Relaxed structures: FeP4

The outermost plane of P on both faces of a (110) film of FeP4 was replaced by As or Sb. The film has 20 atoms in its cell. They relaxed, at the in-plane lattice that an earlier step gave it.

A (110) film of FeP4, about 9 Å thick, relaxed in PBEsol:
20
Lattice="5.4697 0 0 0 5.6323 0 0 0 20.7043" pbc="T T F"
P 4.074 4.107 6.373
P 2.18 2.127 6.493
P 0.581 3.747 7.186
Fe 4.328 2.054 7.433
P 0.874 1.284 8.09
P 3.44 5.547 8.079
Fe 1.351 4.934 8.908
P 3.968 2.728 9.325
P 1.775 2.916 9.489
P 4.776 4.806 9.753
P 2.041 5.526 10.952
P 4.51 1.784 11.215
P 1.233 1.973 11.379
Fe 4.086 5.399 11.796
P 3.609 3.417 12.615
P 0.705 4.786 12.625
Fe 1.594 2.646 13.272
P 3.316 0.953 13.519
P 4.915 2.573 14.211
P 1.339 0.593 14.331

A (110) film of FeP4, about 9 Å thick, with As for the outermost P, relaxed in PBEsol:
20
Lattice="5.4697 0 0 0 5.6323 0 0 0 20.9587" pbc="T T F"
As 4.04 4.182 6.358
As 2.168 2.092 6.452
P 0.581 3.757 7.319
Fe 4.371 2.042 7.569
P 0.86 1.271 8.243
P 3.425 5.59 8.239
Fe 1.351 4.934 9.049
P 3.985 2.73 9.451
P 1.792 2.911 9.605
P 4.776 4.803 9.873
P 2.041 5.529 11.086
P 4.527 1.789 11.354
P 1.25 1.97 11.508
Fe 4.086 5.399 11.91
P 3.595 3.429 12.716
P 0.69 4.743 12.719
Fe 1.636 2.658 13.389
P 3.316 0.943 13.64
As 4.903 2.609 14.506
As 1.305 0.519 14.601

A (110) film of FeP4, about 9 Å thick, with Sb for the outermost P, relaxed in PBEsol:
20
Lattice="5.4697 0 0 0 5.6323 0 0 0 20.9587" pbc="T T F"
Sb 4.023 4.359 6.113
Sb 2.138 2.028 6.189
P 0.592 3.775 7.324
Fe 4.427 2.033 7.565
P 3.407 0.009 8.276
P 0.847 1.253 8.287
Fe 1.344 4.933 9.074
P 3.996 2.735 9.436
P 1.806 2.905 9.603
P 4.77 4.797 9.862
P 2.035 5.536 11.097
P 4.541 1.796 11.355
P 1.261 1.966 11.523
Fe 4.079 5.4 11.884
P 3.582 3.447 12.672
P 0.672 4.692 12.683
Fe 1.692 2.667 13.394
P 3.327 0.925 13.634
Sb 1.288 0.341 14.846
Sb 4.873 2.672 14.77
